Trigonal CsLi2ScBr6 from first principles

This crystal was derived from CsLi2BiBr6 (R-3) by replacing Bi by Sc.

How was it computed?
The geometry is from r2SCAN (our DFT code, 500 eV cutoff) under symmetry constraints. Single-point runs followed with the hybrid HSE06 (VASP). Values from PBEsol (our DFT code) and the machine-learned potential PET-MAD-S 1.6 follow a separate relaxation.

Computing times, on virtual CPUs of a shared AMD EPYC server
Method | k-points | One run
r2SCAN (our DFT code) | 5×5×5 | 60 s on 1 CPU
PBEsol (our DFT code) | 5×5×5 | 29 s on 1 CPU
r2SCAN+D3(BJ) (our DFT code) | 5×5×5 | 28 s on 1 CPU
SCAN0 (VASP) | 3×3×3 | not given
HSE06 (VASP) | 3×3×3 | not given
PET-MAD-S 1.6 | n/a | under 1 s on 1 CPU
One run is the wall time to compute the 10-atom cell from scratch, at fixed geometry with those k-points, plus any analysis of its bands, orbitals and charges, which differs between methods.

The formation energy's elemental references include the Br2 molecule.

What does the calculation predict?
Property | r2SCAN | HSE06 | PBEsol | PET-MAD-S 1.6
Band gap (eV) | 3.70 | 4.71 | 3.25 | n/a
Formation energy (eV/atom) | −2.024 | n/a | −1.836 | −2.033
Volume per atom (Å³) | 34.54 | n/a | 33.04 | 34.16
Mean static permittivity | 7.4 | n/a | 7.5 | n/a
Bulk modulus (GPa) | n/a | n/a | 14 | 14
Mean electronic permittivity | 2.79 | n/a | 3.07 | n/a
Shear modulus (GPa) | n/a | n/a | 7 | 7

In r2SCAN the gap is indirect; the valence edge is mainly Br p; the conduction edge is mainly Sc d.

What is known of its stability?
At 0 K, r2SCAN finds no imaginary vibration at the zone centre.

Where are the atoms?
data_CsLi2ScBr6
_symmetry_space_group_name_H-M 'R-3'
_symmetry_Int_Tables_number 148
_cell_length_a 6.794
_cell_length_b 6.794
_cell_length_c 25.923
_cell_angle_alpha 90
_cell_angle_beta 90
_cell_angle_gamma 120
loop_
_atom_site_label
_atom_site_fract_x
_atom_site_fract_y
_atom_site_fract_z
Li1 0 0 0.1688
Br1 0.0123 0.3432 0.2248
Cs1 0 0 0
Sc1 0 0 0.5

Cs has 6 Br at 3.64 Å; Li has 6 Br at 2.71 to 2.79 Å; Sc has 6 Br at 2.66 Å.